Ti2CrMnO6 (P1)

The starting structure is that of MnNiTi2O6 (R3), with Ni replaced by Cr.

Method
VASP relaxed the atoms and the lattice in PBE+U, with PBE PAW potentials (O, Ti_pv, Cr_pv, Mn_pv), a 520 eV cutoff, Gaussian smearing of 0.05 eV, U = 3.7 eV on Cr d, U = 3.9 eV on Mn d and 5×5×5 k-points along the computed cell's own vectors. r2SCAN was run once at that geometry, with no U, from the same starting spins. Its potential for Cr has the 3p shell in the core. The spins are collinear and spin–orbit coupling is left out, so no moment has an orbital part. An atom's moment is the part within a sphere round it, so the atoms' moments needn't add up to the cell's. In a test, such moments on V to Ni lay typically 0.2 to 0.4 μB from measured ordered moments. In a test, a search of spin orders like the one below ended with antiparallel spins for three in four known antiferromagnets, and with parallel ones for seven in eight ferromagnets.

Computing times, on virtual CPUs of a shared server
Method | k-points | Work | Runs | Total CPU time
PBE+U (VASP) | 5×5×5 | 1 cell of 10 atoms, relaxed | 24 | 2.1 h
r2SCAN (VASP) | 5×5×5 | 1 cell of 10 atoms, fixed geometry | 1 | 21 min
A total includes any relaxation, mostly from another method's geometry, and further runs for band edges, spin states, other properties or references, whose cells and meshes can differ.

The PBE+U formation energy is against the pure elements, each relaxed by the same method but with no U on Cr or Mn. It includes the fitted corrections of Wang et al. (2021) that the Materials Project uses: −0.687 eV for each O, −1.999 eV for each Cr and −1.668 eV for each Mn. In a test on known compounds, such values lay typically 0.05 eV per atom from measured enthalpies, and over 0.18 in one case of ten. It doesn't show whether the crystal is stable against other compounds.

Structure
The crystal is triclinic (P1). Its 10-atom cell in extended XYZ format, in Å:
10
Lattice="2.5095 1.4281 4.7564 -2.6711 1.3673 4.863 -0.1335 -3.0779 4.898" pbc="T T T"
O 0.909 1.497 8.382
O -2.082 -0.099 8.462
O 0.75 -1.792 8.315
O -1.204 -1.825 6.21
O 1.74 -0.201 6.088
O -0.999 1.447 6.144
Ti -0.019 -0.057 2.109
Ti -0.243 -0.26 12.374
Cr -0.109 -0.105 5.099
Mn -0.143 -0.159 9.313

Spin moments in μB, in the same order of atoms:
PBE+U: 0.02 0.02 0.00 0.01 0.02 0.03 0.00 −0.03 −3.67 4.57
r2SCAN: 0.04 0.03 0.02 0.02 0.03 0.03 −0.02 −0.08 −3.57 4.46

Results
Net spin moment of the 10-atom cell: PBE+U gives 1.00 μB, r2SCAN gives 1.00 μB
Formation energy: PBE+U gives −2.913 eV/atom
Volume: PBE+U gives 11.21 Å³ per atom

In PBE+U the state given has antiparallel spins that don't cancel, and a gap at the computed k-points. Its spins started with sizes of 0.6 μB on some of the Ti, 4 μB on Cr and 5 μB on Mn. The crystal was first relaxed from a start with parallel spins, and two other patterns of signs were then tried at that geometry. The lower lay 24 meV per atom of Cr, Mn or Ti below the first state, so it was relaxed in its turn and was taken further. The first had parallel spins, with a net moment of 9.00 μB for this cell. An order that wasn't tried may lie lower. While the symmetry was kept, the lowest of these states had partly filled d levels and no gap. So it was relaxed again with no symmetry, which lets the d orbitals fill otherwise. That lowered it by 30 meV per atom, and gave the structure and values here. The orders weren't compared again. Any distortions of under 0.02 Å were then averaged out. The crystal started in the space group R3 and ended in P1. That change may belong to this one state at 0 K, and need not be seen in a sample.